Orthorhombic ZrMo3W2 from first principles

ZrMo3W2 was built from VW5 (Cmmm) by replacing V by Zr, then replacing 60% of the W by Mo in an ordered pattern.

Method
r2SCAN: meta-GGA DFT (our DFT code), gave the structure
HSE06: hybrid DFT (our DFT code), relaxed for itself
PBEsol: plane-wave DFT (our DFT code), relaxed for itself
PET-OMAD-S: machine-learned potential, relaxed for itself

Computing times, on virtual CPUs of a shared AMD EPYC server
Method | k-points | One run
r2SCAN (our DFT code) | 8×8×11 | 49 s on 1 CPU
r2SCAN (VASP) | 8×8×11 | not given
PBEsol (our DFT code) | 8×8×11 | 37 s on 1 CPU
MS0 (VASP) | 8×8×11 | not given
SCAN (VASP) | 8×8×11 | not given
HSE06 (our DFT code) | 7×7×9 | 38 s on 6 CPUs
HSE12s (our DFT code) | 7×7×9 | 40 s on 6 CPUs
PET-OMAD-S | n/a | under 1 s on 1 CPU
One run is the wall time to compute the 6-atom cell from scratch, at fixed geometry with those k-points, plus any analysis of its bands, orbitals and charges, which differs between methods.

HSE06 tends to make a metal's bands too wide and its moments too large, so a GGA is often nearer to measurement. The density of states is a broadened average over interpolated bands, and can be 20% or more from the value at the Fermi level itself.

Structure
Orthorhombic, Cmmm (No. 65), with a = 4.564 Å, b = 13.590 Å, c = 3.196 Å
Zr 2a (0, 0, 0)
Mo 2c (0, 1/2, 1/2), 4j (0, 0.1726, 1/2)
W 4i (0, 0.3319, 0)

Stability
At 0 K, r2SCAN finds no imaginary vibration at the zone centre. Its r2SCAN energy of mixing from ZrW5 and ZrMo5 in the Cmmm structure is −35 meV/atom.

Properties
Formation energy (eV/atom): r2SCAN gives −0.006, HSE06 gives 0.011, PBEsol gives −0.027, PET-OMAD-S gives −0.003
Volume per atom (Å³): r2SCAN gives 16.52, HSE06 gives 16.33, PBEsol gives 16.19, PET-OMAD-S gives 16.18
Bulk modulus (GPa): PBEsol gives 249, PET-OMAD-S gives 227
Density of states within 0.4 eV of E_F (states/eV per atom): r2SCAN gives 0.56, HSE06 gives 0.46, PBEsol gives 0.57
Shear modulus (GPa): PBEsol gives 107, PET-OMAD-S gives 82
Debye temperature from elasticity (K): PBEsol gives 381, PET-OMAD-S gives 335

It has no band gap in r2SCAN. It has none in HSE06 or HSE12s either.